Ge2SnC3 (P3m1)

Ge2SnC3 was modelled from Ge2SiC3 (P3m1; itself made from Ge by substitution) by replacing Si by Sn.

VASP relaxed the cell in rev-vdW-DF2, with PBE PAW potentials (C, Ge_d, Sn_d), a 520 eV cutoff, Gaussian smearing of 0.1 eV.

Computing times, on virtual CPUs of a shared server
Method | k-points | One run
rev-vdW-DF2 (VASP) | 15×15×4 | 3 min on 2 CPUs
One run is the wall time to compute the 6-atom cell from scratch, at fixed geometry with those k-points, plus any analysis of its bands, orbitals and charges, which differs between methods.

A machine-learned potential finds that this structure, once disturbed, distorts and gains at least 13 meV per atom. The density of states is a broadened average over interpolated bands, and can be 20% or more from the value at the Fermi level itself. The formation energy's elemental references include diamond-cubic C. The k-mesh alone can make changes of about 3% in the density of states, so its trend here is hardly resolved.

{"space_group": "P3m1 (No. 156)", "abc_angstrom": [2.966, 2.966, 10.884], "angles": [90, 90, 120], "sites": [["C", "1c", 0.6667, 0.3333, 0.0336], ["C", "1b", 0.3333, 0.6667, 0.7362], ["C", "1a", 0, 0, 0.778], ["Sn", "1b", 0.3333, 0.6667, 0.5229], ["Ge", "1a", 0, 0, 0.9627], ["Ge", "1c", 0.6667, 0.3333, 0.2166]]}

In rev-vdW-DF2 it is unstable against its elements.

Formation energy (eV/atom): rev-vdW-DF2 gives 0.816
Volume per atom (Å³): rev-vdW-DF2 gives 13.82
Density of states at E_F (states/eV per atom): rev-vdW-DF2 gives 0.19

It has no band gap in rev-vdW-DF2, and the states at the Fermi level are mainly Ge p, C p and Sn p.